Hexagonal BaHgAs from first principles

This crystal was derived from SrAgAs (P63/mmc) by replacing Sr by Ba, then replacing Ag by Hg.

How was it computed?
The geometry is from PBEsol (GPAW, 550 eV cutoff) under symmetry constraints. Single-point runs followed with SCAN (VASP). Values from the machine-learned potential PET-OMAD-S follow a separate relaxation.

Computing times, on virtual CPUs of a shared server
Method | k-points | One run
PBEsol (GPAW) | 10×10×5 | 3 min on 2 CPUs
SCAN (VASP) | 10×10×5 | not given
PET-OMAD-S | n/a | under 1 s on 1 CPU
One run is the wall time to compute the 6-atom cell from scratch, at fixed geometry with those k-points, plus any analysis of its bands, orbitals and charges, which differs between methods.

A machine-learned potential finds that this structure, once disturbed, distorts and gains at least 30 meV per atom. The density of states is a broadened average over interpolated bands, and can be 20% or more from the value at the Fermi level itself.

Where are the atoms?
The crystal is hexagonal (P63/mmc). Its primitive cell in JSON:
{"lattice_angstrom": [[4.9146, 0.0, 0.0], [-2.4573, 4.2562, 0.0], [0.0, 0.0, 8.3932]], "species": ["As", "As", "Ba", "Ba", "Hg", "Hg"], "fractional": [[0.6667, 0.3333, 0.75], [0.3333, 0.6667, 0.25], [0.0, 0.0, 0.5], [0.0, 0.0, 0.0], [0.3333, 0.6667, 0.75], [0.6667, 0.3333, 0.25]]}

What is known of its stability?
At 0 K, PET-OMAD-S finds almost no stiffness against one strain.

What does the calculation predict?
Property | PBEsol | PET-OMAD-S | SCAN
Formation energy (eV/atom) | −0.676 | −0.703 | n/a
Volume per atom (Å³) | 29.26 | 29.48 | n/a
Density of states at E_F (states/eV per atom) | 0.58 | n/a | 0.50

It has no band gap in PBEsol.